Relaxed structures: F

In pure F, every F atom was replaced by Cl or Br. Each began in the structure of F, and the atoms and the lattice relaxed within its symmetry.

F (I4/m), relaxed in LDA (GPAW):
{"group": "I4/m", "cell": {"a": 8.372, "c": 2.844}, "sites": [["F", "8h", 0.0079, 0.6894, 0], ["F", "8h", 0.1183, 0.2004, 0]]}

F (I4/m), relaxed in r2SCAN+rVV10 (our DFT code):
{"group": "I4/m", "cell": {"a": 8.915, "c": 2.971}, "sites": [["F", "8h", 0.0104, 0.6876, 0], ["F", "8h", 0.1085, 0.2097, 0]]}

Cl (I4/m), unstable to distortion according to a learned potential, relaxed in rVV10 (our DFT code) (doubtful: two programs disagree under rVV10):
{"group": "I4/m", "cell": {"a": 11.223, "c": 3.718}, "sites": [["Cl", "8h", 0.0594, 0.7, 0], ["Cl", "8h", 0.0987, 0.2045, 0]]}

Cl (I4/m), unstable to distortion according to a learned potential, relaxed in r2SCAN+D3(BJ) (our DFT code) (doubtful: two programs disagree under rVV10):
{"group": "I4/m", "cell": {"a": 11.285, "c": 3.823}, "sites": [["Cl", "8h", 0.0409, 0.6943, 0], ["Cl", "8h", 0.106, 0.2042, 0]]}

Cl (I4/m), unstable to distortion according to a learned potential, relaxed in LDA (GPAW):
{"group": "I4/m", "cell": {"a": 10.564, "c": 3.61}, "sites": [["Cl", "8h", 0.0554, 0.6983, 0], ["Cl", "8h", 0.1119, 0.196, 0]]}

Cl (I4/m), unstable to distortion according to a learned potential, relaxed in r2SCAN+rVV10 (our DFT code):
{"group": "I4/m", "cell": {"a": 11.172, "c": 3.766}, "sites": [["Cl", "8h", 0.0395, 0.6926, 0], ["Cl", "8h", 0.1083, 0.2034, 0]]}

Br (I4/m), unstable to distortion according to a learned potential, relaxed in rVV10 (our DFT code):
{"group": "I4/m", "cell": {"a": 11.855, "c": 3.994}, "sites": [["Br", "8h", 0.052, 0.695, 0], ["Br", "8h", 0.127, 0.1853, 0]]}

Br (I4/m), unstable to distortion according to a learned potential, relaxed in r2SCAN+D3(BJ) (our DFT code):
{"group": "I4/m", "cell": {"a": 11.796, "c": 4.077}, "sites": [["Br", "8h", 0.0508, 0.6989, 0], ["Br", "8h", 0.1246, 0.1843, 0]]}

Br (I4/m), unstable to distortion according to a learned potential, relaxed in LDA (GPAW):
{"group": "I4/m", "cell": {"a": 11.414, "c": 3.924}, "sites": [["Br", "8h", 0.0542, 0.6925, 0], ["Br", "8h", 0.1286, 0.1869, 0]]}

Br (I4/m), unstable to distortion according to a learned potential, relaxed in r2SCAN+rVV10 (our DFT code):
{"group": "I4/m", "cell": {"a": 11.724, "c": 4.02}, "sites": [["Br", "8h", 0.0506, 0.6971, 0], ["Br", "8h", 0.1253, 0.1849, 0]]}
